Zr2IrNiGe4 (Pm)

Zr2IrNiGe4 was modelled from Zr2PtNiGe4 (Pm; itself made from NiGe by substitution) by replacing Pt by Ir.

Method
Structure relaxed by r2SCAN in the program VASP. Relaxed separately: PBEsol (GPAW).

Computing times, on virtual CPUs of a shared AMD EPYC server
Method | k-points | One run
r2SCAN (VASP) | 7×10×6 | not given
r2SCAN (GPAW) | 7×10×6 | 7.5 min on 8 CPUs
PBEsol (GPAW) | 7×10×6 | 2.7 min on 8 CPUs
MS2 (VASP) | 7×10×6 | not given
MS0 (VASP) | 7×10×6 | not given
PBEsol+DMFT (w2dynamics) | 10×6×6 | not given
One run is the wall time to compute the 8-atom cell from scratch, at fixed geometry with those k-points, plus any analysis of its bands, orbitals and charges, which differs between methods. DMFT's k-points and times are for primitive cells, which can have fewer atoms, and one run covers its bands and all the iterations of its loop.

The properties listed below are for a state with no moment on Ni. The density of states is a broadened average over interpolated bands, and can be 20% or more from the value at the Fermi level itself. The k-mesh alone can make changes of about 3% in the density of states, so its trend here is hardly resolved.

Structure
data_Zr2IrNiGe4
_symmetry_space_group_name_H-M 'Pm'
_symmetry_Int_Tables_number 6
_cell_length_a 5.833
_cell_length_b 3.764
_cell_length_c 6.304
_cell_angle_alpha 90
_cell_angle_beta 90.03
_cell_angle_gamma 90
loop_
_atom_site_label
_atom_site_fract_x
_atom_site_fract_y
_atom_site_fract_z
Ni1 0.6969 0.5 0.4993
Ge1 0.9078 0 0.6608
Ge2 0.0728 0.5 0.338
Ge3 0.6411 0 0.261
Ge4 0.3724 0.5 0.7424
Zr1 0.2279 0 0.0231
Zr2 0.7778 0.5 0.9797
Ir1 0.3032 0 0.4958

Properties
Property | r2SCAN | PBEsol
Formation energy (eV/atom) | −0.477 | −0.510
Volume per atom (Å³) | 17.30 | 16.84
Density of states at E_F (states/eV per atom) | 0.32 | 0.36

It has no band gap in r2SCAN. The machine-learned potential SevenNet-0 has no result, as it relaxes the parent to another structure. Dynamical mean-field theory (PBEsol+DMFT in w2dynamics; U = 8.5 eV and J = 0.93 eV on Ni d) describes the paramagnet at 600 K. Such results depend on U and J. The paramagnet is a Fermi liquid. It has a mass enhancement of 1.0 and no large unscreened d moment.